Orthorhombic Al2BiSbO8 from first principles

Al2BiSbO8 was derived from InBiO4 (Cmmm) by replacing 50% of the Bi by Sb in an ordered pattern, then replacing In by Al.

r2SCAN: meta-GGA DFT (VASP), gave the structure
HSE06: hybrid DFT (VASP), at the r2SCAN geometry
PBEsol: plane-wave DFT (VASP), relaxed for itself

Computing times, on virtual CPUs of a shared Intel Xeon server
Method | k-points | One run
r2SCAN (VASP) | 6×6×6 | 4.7 min on 1 CPU
PBEsol (VASP) | 6×6×6 | 2 min on 1 CPU
MS1 (VASP) | 6×6×6 | 2.1 min on 2 CPUs
revTPSS (VASP) | 6×6×6 | 5.9 min on 1 CPU
SCAN0 (VASP) | 3×3×3 | 3 min on 12 CPUs
HSE06 (VASP) | 3×3×3 | 4 min on 12 CPUs
One run is the wall time to compute the 12-atom cell from scratch, at fixed geometry with those k-points, plus any analysis of its bands, orbitals and charges, which differs between methods.

Spin-orbit coupling is left out of the properties listed below, though the crystal holds Bi and Sb.

The crystal is orthorhombic (Immm). Its primitive cell in fractional coordinates:
a, b, c = 5.5, 5.5, 5.5 Å; α, β, γ = 70.83°, 111.55°, 72.28°
O 0 0.3116 0.6884
O 0.5 0.3193 0.1807
O 0 0.6884 0.3116
O 0.5 0.6807 0.8193
O 0.5554 0.2068 0.7622
O 0.0309 0.2068 0.2378
O 0.9691 0.7932 0.7622
O 0.4446 0.7932 0.2378
Al 0.2486 0.5 0.7486
Al 0.7514 0.5 0.2514
Sb 0 0 0
Bi 0.5 0 0.5

At 0 K, PBEsol finds no imaginary vibration at the zone centre.

Property | Method and value
Band gap (eV) | r2SCAN gives 0.99, HSE06 gives 2.08, PBEsol gives 0.37
Formation energy (eV/atom) | r2SCAN gives −2.123, PBEsol gives −1.990
Volume per atom (Å³) | r2SCAN gives 10.66, PBEsol gives 10.76
Bulk modulus (GPa) | r2SCAN gives 213, PBEsol gives 198

In r2SCAN the gap is direct; the valence edge is mainly O p; the conduction edge is mainly O p and Bi s. SCAN0 typically makes a semiconductor's gap 0.7 eV too wide. The hybrid SCAN0 in the program VASP disagrees on the band gap, giving 3.07 eV.